Relaxed structures: Nb2Mn

Films of Nb2Mn with (0001) faces were cut to different thicknesses. Each has the bulk's composition, and bare surfaces. Indices refer to the conventional cell of the ordered crystal (P-3m1). On the cubic axes of the simpler crystal in which Mn and Nb aren't told apart, (0001) is of the type {111}. The in-plane lattice was held at the bulk's, and all atoms relaxed.

The (0001) surface of Nb2Mn (P-3m1), 5.7 Å film, relaxed in PBE (VASP) (doubtful):
6
Lattice="4.356 0 0 -2.178 3.7724 0 0 0 17.6718" pbc="T T F"
Nb 2.178 1.257 6.714
Mn 0 0 7.634
Nb 0 2.515 8.177
Nb 2.178 1.257 9.495
Mn 0 0 10.038
Nb 0 2.515 10.958

The (0001) surface of Nb2Mn (P-3m1), 8.5 Å film, relaxed in PBE (VASP) (doubtful):
9
Lattice="4.356 0 0 -2.178 3.7724 0 0 0 20.5107" pbc="T T F"
Nb 2.178 1.257 6.713
Mn 0 0 7.617
Nb 0 2.515 8.241
Nb 2.178 1.257 9.384
Mn 0 0 10.255
Nb 0 2.515 11.127
Nb 2.178 1.257 12.27
Mn 0 0 12.894
Nb 0 2.515 13.798

The (0001) surface of Nb2Mn (P-3m1), 11.4 Å film, relaxed in PBE (VASP) (doubtful):
12
Lattice="4.356 0 0 -2.178 3.7724 0 0 0 23.3496" pbc="T T F"
Nb 2.178 1.257 6.654
Mn 0 0 7.597
Nb 0 2.515 8.22
Nb 2.178 1.257 9.355
Mn 0 0 10.207
Nb 0 2.515 11.166
Nb 2.178 1.257 12.184
Mn 0 0 13.142
Nb 0 2.515 13.994
Nb 2.178 1.257 15.129
Mn 0 0 15.752
Nb 0 2.515 16.696

The (0001) surface of Nb2Mn (P-3m1), 14.2 Å film, relaxed in PBE (VASP) (doubtful):
15
Lattice="4.356 0 0 -2.178 3.7724 0 0 0 26.1885" pbc="T T F"
Nb 2.178 1.257 6.649
Mn 0 0 7.58
Nb 0 2.515 8.207
Nb 2.178 1.257 9.345
Mn 0 0 10.196
Nb 0 2.515 11.162
Nb 2.178 1.257 12.174
Mn 0 0 13.094
Nb 0 2.515 14.015
Nb 2.178 1.257 15.026
Mn 0 0 15.992
Nb 0 2.515 16.843
Nb 2.178 1.257 17.981
Mn 0 0 18.608
Nb 0 2.515 19.54
